Monoclinic Tl2GeBr3Cl2I from first principles

Tl2GeBr3Cl2I was modelled from Cs2GeCl5I (I4mm) by replacing 60% of the Cl by Br in an ordered pattern, then replacing Cs by Tl.

Method
PBEsol: plane-wave DFT (VASP), gave the structure
HSE06: hybrid DFT (VASP), at the PBEsol geometry
PET-OMat-S: machine-learned potential, relaxed for itself

Computing times, on virtual CPUs of a shared AMD EPYC server
Method | k-points | One run
PBEsol (VASP) | 5×5×5 | not given
r2SCAN (GPAW) | 5×5×5 | 4 min on 6 CPUs
MVS (VASP) | 5×5×5 | not given
DD-r2SCANH (VASP) | 3×3×3 | not given
HSE06 (VASP) | 2×2×2 | not given
PET-OMat-S | n/a | under 1 s on 1 CPU
One run is the wall time to compute the 9-atom cell from scratch, at fixed geometry with those k-points, plus any analysis of its bands, orbitals and charges, which differs between methods. One run of DD-r2SCANH (VASP) leaves out the run for its permittivity. Semilocal runs correct the energies, forces and stresses of HSE06 (VASP) for a coarse k-mesh, and a single run's time leaves them out.

Spin-orbit coupling is left out of the properties listed below, though the crystal holds I and Tl. The formation energy's elemental references include the Br2 molecule and the I2 molecule. The HSE06 k-mesh is coarse, which can put its gap about 0.05 eV off.

Structure
The crystal is monoclinic (Cm). Its primitive cell in POSCAR format:
Tl2GeBr3Cl2I
1.0
-3.4413 3.4413 5.0446
3.476 -3.476 5.0955
3.7572 3.7919 -5.07
Cl Br Ge I Tl
2 3 1 1 2
Direct
0.0212 0.9279 0
0.9526 0.4705 0
0.9922 0.9801 0.4707
0.5441 0.0296 0
0.5215 0.5094 0.5293
0.7598 0.7429 0
0.4482 0.5264 0
0.501 0.0274 0.526
0.975 0.5014 0.474

Stability
At 0 K, PET-OMat-S finds a vibration that is very soft or unstable.

Properties
Property | PBEsol | HSE06 | PET-OMat-S
Band gap (eV) | 0.64 | 1.46 | n/a
Formation energy (eV/atom) | −0.796 | n/a | −0.853
Volume per atom (Å³) | 29.42 | n/a | 33.64
Bulk modulus (GPa) | n/a | n/a | 9
Harmonic-mean electron mass (m_e) | 0.592 | 0.459 | n/a
Harmonic-mean hole mass (m_e) | 0.94 | 0.97 | n/a

In PBEsol the gap is indirect; the valence edge is mainly I p and Br p; the conduction edge is mainly Ge s and Br p.